Relaxed structures: InTe

In InTe, one In atom in 16 was replaced by Fe or Zn. All runs used one cell of 32 atoms, in which the atoms and the lattice relaxed.

Fe substituting for In in InTe (Fm-3m), 1 in 16, spin-polarized, relaxed in r2SCAN (doubtful: the run may have ended in a false, metastable or unconverged electronic or spin state):
{"group": "Im-3m", "cell": {"a": 12.393}, "sites": [["Fe", "2a", 0, 0, 0], ["In", "6b", 0, 0, 0.5], ["In", "24h", 0, 0.2491, 0.2491], ["Te", "8c", 0.25, 0.25, 0.25], ["Te", "12d", 0, 0.25, 0.5], ["Te", "12e", 0, 0, 0.2316]]}

Fe substituting for In in InTe (Fm-3m), 1 in 16, spin-polarized, relaxed in PBEsol:
{"group": "Im-3m", "cell": {"a": 12.238}, "sites": [["Fe", "2a", 0, 0, 0], ["In", "6b", 0, 0, 0.5], ["In", "24h", 0, 0.2489, 0.2489], ["Te", "8c", 0.25, 0.25, 0.25], ["Te", "12d", 0, 0.25, 0.5], ["Te", "12e", 0, 0, 0.2247]]}

Zn substituting for In in InTe (Fm-3m), 1 in 16, relaxed in r2SCAN:
{"group": "Im-3m", "cell": {"a": 12.4}, "sites": [["In", "6b", 0, 0, 0.5], ["In", "24h", 0, 0.249, 0.249], ["Te", "8c", 0.25, 0.25, 0.25], ["Te", "12d", 0, 0.25, 0.5], ["Te", "12e", 0, 0, 0.2408], ["Zn", "2a", 0, 0, 0]]}

Zn substituting for In in InTe (Fm-3m), 1 in 16, relaxed in PBEsol:
{"group": "Im-3m", "cell": {"a": 12.258}, "sites": [["In", "6b", 0, 0, 0.5], ["In", "24h", 0, 0.2492, 0.2492], ["Te", "8c", 0.25, 0.25, 0.25], ["Te", "12d", 0, 0.25, 0.5], ["Te", "12e", 0, 0, 0.2403], ["Zn", "2a", 0, 0, 0]]}
